Relaxed structures: Ca2Rh

Films of Ca2Rh with (111) faces were cut to different thicknesses. Each has the bulk's composition, and bare surfaces. The in-plane lattice was held at the bulk's, and all atoms relaxed.

Ca2Rh (Fm-3m), relaxed in r2SCAN+D3(BJ)-ATM+SOC:
{"group": "Fm-3m", "cell": {"a": 6.841}, "sites": [["Ca", "8c", 0.25, 0.25, 0.25], ["Rh", "4a", 0, 0, 0]]}

The (111) surface of Ca2Rh (Fm-3m), 3.9 Å film, relaxed in r2SCAN:
3
Lattice="4.8642 0 0 -2.4321 4.2125 0 0 0 14.9673" pbc="T T F"
Ca 0 0 6.394
Rh 0 2.808 7.484
Ca 2.432 1.404 8.574

The (111) surface of Ca2Rh (Fm-3m), 3.9 Å film, relaxed in PBEsol:
3
Lattice="4.8181 0 0 -2.4091 4.1726 0 0 0 14.9673" pbc="T T F"
Ca 0 0 6.412
Rh 0 2.782 7.484
Ca 2.409 1.391 8.555

The (111) surface of Ca2Rh (Fm-3m), 3.9 Å film, relaxed in r2SCAN+D3(BJ)-ATM+SOC:
3
Lattice="4.8373 0 0 -2.4187 4.1892 0 0 0 14.9673" pbc="T T F"
Ca 0 0 6.385
Rh 0 2.793 7.484
Ca 2.419 1.396 8.582

The (111) surface of Ca2Rh (Fm-3m), 7.9 Å film, relaxed in r2SCAN:
6
Lattice="4.8642 0 0 -2.4321 4.2125 0 0 0 18.9019" pbc="T T F"
Ca 0 0 6.423
Rh 0 2.808 7.462
Ca 2.432 1.404 8.499
Ca 0 2.808 10.403
Rh 2.432 1.404 11.44
Ca 0 0 12.479

The (111) surface of Ca2Rh (Fm-3m), 7.9 Å film, relaxed in PBEsol:
6
Lattice="4.8181 0 0 -2.4091 4.1726 0 0 0 18.9019" pbc="T T F"
Ca 0 0 6.46
Rh 0 2.782 7.478
Ca 2.409 1.391 8.511
Ca 0 2.782 10.391
Rh 2.409 1.391 11.424
Ca 0 0 12.442

The (111) surface of Ca2Rh (Fm-3m), 7.9 Å film, relaxed in r2SCAN+D3(BJ)-ATM+SOC:
6
Lattice="4.8373 0 0 -2.4187 4.1892 0 0 0 18.9019" pbc="T T F"
Ca 0 0 6.413
Rh 0 2.793 7.463
Ca 2.419 1.396 8.497
Ca 0 2.793 10.405
Rh 2.419 1.396 11.439
Ca 0 0 12.489

The (111) surface of Ca2Rh (Fm-3m), 11.8 Å film, relaxed in r2SCAN:
9
Lattice="4.8642 0 0 -2.4321 4.2125 0 0 0 22.8366" pbc="T T F"
Ca 0 0 6.376
Rh 0 2.808 7.448
Ca 2.432 1.404 8.451
Ca 0 2.808 10.41
Rh 2.432 1.404 11.418
Ca 0 0 12.427
Ca 2.432 1.404 14.385
Rh 0 0 15.389
Ca 0 2.808 16.46

The (111) surface of Ca2Rh (Fm-3m), 11.8 Å film, relaxed in PBEsol:
9
Lattice="4.8181 0 0 -2.4091 4.1726 0 0 0 22.8366" pbc="T T F"
Ca 0 0 6.438
Rh 0 2.782 7.483
Ca 2.409 1.391 8.484
Ca 0 2.782 10.42
Rh 2.409 1.391 11.418
Ca 0 0 12.417
Ca 2.409 1.391 14.353
Rh 0 0 15.353
Ca 0 2.782 16.398

The (111) surface of Ca2Rh (Fm-3m), 11.8 Å film, relaxed in r2SCAN+D3(BJ)-ATM+SOC:
9
Lattice="4.8373 0 0 -2.4187 4.1892 0 0 0 22.8366" pbc="T T F"
Ca 0 0 6.376
Rh 0 2.793 7.456
Ca 2.419 1.396 8.46
Ca 0 2.793 10.415
Rh 2.419 1.396 11.418
Ca 0 0 12.422
Ca 2.419 1.396 14.377
Rh 0 0 15.38
Ca 0 2.793 16.461

The (111) surface of Ca2Rh (Fm-3m), 15.7 Å film, relaxed in r2SCAN:
12
Lattice="4.8642 0 0 -2.4321 4.2125 0 0 0 26.7712" pbc="T T F"
Ca 0 0 6.36
Rh 0 2.808 7.43
Ca 2.432 1.404 8.437
Ca 0 2.808 10.385
Rh 2.432 1.404 11.412
Ca 0 0 12.385
Ca 2.432 1.404 14.386
Rh 0 0 15.36
Ca 0 2.808 16.386
Ca 0 0 18.335
Rh 0 2.808 19.341
Ca 2.432 1.404 20.411

The (111) surface of Ca2Rh (Fm-3m), 15.7 Å film, relaxed in PBEsol:
12
Lattice="4.8181 0 0 -2.4091 4.1726 0 0 0 26.7712" pbc="T T F"
Ca 0 0 6.442
Rh 0 2.782 7.484
Ca 2.409 1.391 8.489
Ca 0 2.782 10.413
Rh 2.409 1.391 11.429
Ca 0 0 12.393
Ca 2.409 1.391 14.378
Rh 0 0 15.343
Ca 0 2.782 16.358
Ca 0 0 18.282
Rh 0 2.782 19.287
Ca 2.409 1.391 20.329

The (111) surface of Ca2Rh (Fm-3m), 15.7 Å film, relaxed in r2SCAN+D3(BJ)-ATM+SOC:
12
Lattice="4.8373 0 0 -2.4187 4.1892 0 0 0 26.7712" pbc="T T F"
Ca 0 0 6.371
Rh 0 2.793 7.448
Ca 2.419 1.396 8.456
Ca 0 2.793 10.4
Rh 2.419 1.396 11.42
Ca 0 0 12.391
Ca 2.419 1.396 14.38
Rh 0 0 15.352
Ca 0 2.793 16.371
Ca 0 0 18.316
Rh 0 2.793 19.323
Ca 2.419 1.396 20.401
